Ta2NbCo9 (P4/mmm)

The starting structure is that of TaCo3 (Pm-3m), with 1/3 of the Ta replaced by Nb in one ordered arrangement.

VASP relaxed the cell in PBE, with PBE PAW potentials (Co, Nb_sv, Ta_pv), a 450 eV cutoff, Gaussian smearing of 0.1 eV. That geometry also served for r2SCAN (Quantum ESPRESSO). A copy was also relaxed with the machine-learned potential MACE-MPA-0 and PBEsol (GPAW).

Computing times, on virtual CPUs of a shared server
Method | k-points | One run
PBE (VASP) | 9×9×3 | not given
PBEsol (GPAW) | 9×9×3 | 1.8 min on 8 CPUs
r2SCAN (Quantum ESPRESSO) | 9×9×3 | not given
MACE-MPA-0 | n/a | under 1 s on 1 CPU
One run is the wall time to compute the 12-atom cell from scratch, at fixed geometry with those k-points, plus any analysis of its bands, orbitals and charges, which differs between methods.

The density of states is a broadened average over interpolated bands, and can be 20% or more from the value at the Fermi level itself. The properties listed below are for a state with no moment on Co.

data_Ta2NbCo9
_symmetry_space_group_name_H-M 'P4/mmm'
_symmetry_Int_Tables_number 123
_cell_length_a 3.632
_cell_length_b 3.632
_cell_length_c 10.896
_cell_angle_alpha 90
_cell_angle_beta 90
_cell_angle_gamma 90
loop_
_atom_site_label
_atom_site_fract_x
_atom_site_fract_y
_atom_site_fract_z
Co1 0 0.5 0.1664
Co2 0.5 0.5 0.3333
Co3 0.5 0.5 0
Co4 0 0.5 0.5
Nb1 0 0 0
Ta1 0 0 0.3333

At 0 K, PBE finds no imaginary vibration at the zone centre.

Formation energy (eV/atom): PBE gives −0.217, MACE-MPA-0 gives −0.211, PBEsol gives −0.254
Volume per atom (Å³): PBE gives 11.98, MACE-MPA-0 gives 12.18, PBEsol gives 11.61
Bulk modulus (GPa): MACE-MPA-0 gives 239
Density of states within 0.4 eV of E_F (states/eV per atom): PBE gives 1.08, r2SCAN gives 0.97, PBEsol gives 1.05
Highest phonon at Γ (cm⁻¹): PBE gives 263, MACE-MPA-0 gives 249

It has no band gap in PBE, and the states at the Fermi level are mainly Co d.